Relaxed structures: MnHgTe2

Films of MnHgTe2 with (11-20) faces were cut to different thicknesses. Each has the bulk's composition, and bare surfaces. Indices refer to the conventional cell of the ordered crystal (R-3m). The in-plane lattice was held at the bulk's, and all atoms relaxed.

The (11-20) surface of MnHgTe2 (R-3m), 3.8 Å film, spin-polarized, relaxed in PBEsol:
8
Lattice="8.1841 0 0 -1.7647 6.3415 0 0 0 14.9002" pbc="T T F"
Te 2.217 1.412 5.842
Te 4.202 4.93 5.842
Hg 0 0 6.313
Mn 4.092 0 7.201
Mn 3.21 3.171 7.7
Hg -0.882 3.171 8.587
Te 5.085 1.759 9.058
Te 1.335 4.583 9.058

The (11-20) surface of MnHgTe2 (R-3m), 5.7 Å film, spin-polarized, relaxed in PBEsol:
12
Lattice="8.1841 0 0 -1.7647 6.3415 0 0 0 16.8004" pbc="T T F"
Hg -0.882 3.171 6.012
Te 2.153 1.632 6.522
Te 4.266 4.709 6.522
Mn 4.092 0 6.903
Hg 0 0 8.4
Te 5.444 1.678 8.4
Mn 3.21 3.171 8.4
Te 0.976 4.663 8.4
Mn 4.092 0 9.897
Te 2.153 1.632 10.278
Te 4.266 4.709 10.278
Hg -0.882 3.171 10.789

The (11-20) surface of MnHgTe2 (R-3m), 7.6 Å film, spin-polarized, relaxed in PBEsol:
16
Lattice="8.1841 0 0 -1.7647 6.3415 0 0 0 18.7005" pbc="T T F"
Hg -0.882 3.171 6.288
Te 2.244 1.679 6.486
Te 4.176 4.662 6.486
Hg 0 0 7.138
Mn 4.092 0 7.185
Mn 3.21 3.171 8.462
Te 5.418 1.653 8.593
Te 1.001 4.688 8.593
Te 1.884 1.518 10.108
Te 4.536 4.824 10.108
Mn 4.092 0 10.239
Mn 3.21 3.171 11.515
Hg -0.882 3.171 11.562
Te 5.058 1.492 12.214
Te 1.361 4.85 12.214
Hg 0 0 12.412
